Computed properties of Ag3Cu3SnBi (Pmm2)

This crystal was built from Ag3Cu3SnSb (Pmm2; itself made from Ag3Sn by substitution) by replacing Sb by Bi.

PBEsol: plane-wave DFT (GPAW), gave the structure
PET-OMat-S: machine-learned potential, relaxed for itself
PBE: plane-wave DFT (VASP), relaxed for itself

Computing times, on virtual CPUs of a shared server
Method | k-points | One run
PBEsol (GPAW) | 9×7×8 | 2 min on 8 CPUs
PBE (VASP) | 9×7×8 | not given
r2SCAN+D3(BJ) (GPAW) | 9×7×8 | 7.2 min on 8 CPUs
PET-OMat-S | n/a | under 1 s on 1 CPU
One run is the wall time to compute the 8-atom cell from scratch, at fixed geometry with those k-points, plus any analysis of its bands, orbitals and charges, which differs between methods.

The density of states is a broadened average over interpolated bands, and can be 20% or more from the value at the Fermi level itself.

The crystal is orthorhombic (Pmm2). Its primitive cell in POSCAR format:
Ag3Cu3SnBi
1.0
4.464 0 0
0 5.8618 0
0 0 5.2294
Cu Ag Sn Bi
3 3 1 1
Direct
0.5 0 0.7521
0.5 0.2695 0.14
0.5 0.7305 0.14
0 0.5 0.3063
0 0.251 0.8392
0 0.749 0.8392
0.5 0.5 0.6443
0 0 0.3388

Property | PBEsol | PET-OMat-S | PBE
Formation energy (eV/atom) | 0.096 | 0.113 | 0.109
Volume per atom (Å³) | 17.10 | 18.09 | 18.20
Density of states at E_F (states/eV per atom) | 0.26 | n/a | 0.28

It has no band gap in PBEsol.

At 0 K, PET-OMat-S finds a vibration that is very soft or unstable. In PBEsol it is unstable against its elements.